Relaxed structures: BaSi2

In BaSi2, every Ba atom was replaced by Ca, Sr or Y. Each began in the structure of BaSi2, and the atoms and the lattice relaxed within its symmetry.

BaSi2 (P6/mmm), relaxed in r2SCAN (GPAW):
{"group": "P6/mmm", "cell": {"a": 4.148, "c": 5.116}, "sites": [["Ba", "1a", 0, 0, 0], ["Si", "2d", "1/3", "2/3", 0.5]]}

CaSi2 (P6/mmm), unstable to distortion according to a learned potential, relaxed in PBE (CP2K):
{"group": "P6/mmm", "cell": {"a": 4.057, "c": 4.305}, "sites": [["Ca", "1a", 0, 0, 0], ["Si", "2d", "1/3", "2/3", 0.5]]}

SrSi2 (P6/mmm), unstable to distortion according to a learned potential, relaxed in PBE (GPAW):
{"group": "P6/mmm", "cell": {"a": 4.162, "c": 4.64}, "sites": [["Si", "2d", "1/3", "2/3", 0.5], ["Sr", "1a", 0, 0, 0]]}

SrSi2 (P6/mmm), unstable to distortion according to a learned potential, relaxed in r2SCAN (GPAW):
{"group": "P6/mmm", "cell": {"a": 4.115, "c": 4.681}, "sites": [["Si", "2d", "1/3", "2/3", 0.5], ["Sr", "1a", 0, 0, 0]]}

CaSi2 (P6/mmm), held on the lattice of BaSi2, relaxed in r2SCAN (GPAW):
{"group": "P6/mmm", "cell": {"a": 4.148, "c": 5.116}, "sites": [["Ca", "1a", 0, 0, 0], ["Si", "2d", "1/3", "2/3", 0.5]]}

CaSi2 (P6/mmm), held on the lattice of BaSi2, relaxed in PBE (CP2K):
{"group": "P6/mmm", "cell": {"a": 4.177, "c": 5.048}, "sites": [["Ca", "1a", 0, 0, 0], ["Si", "2d", "1/3", "2/3", 0.5]]}
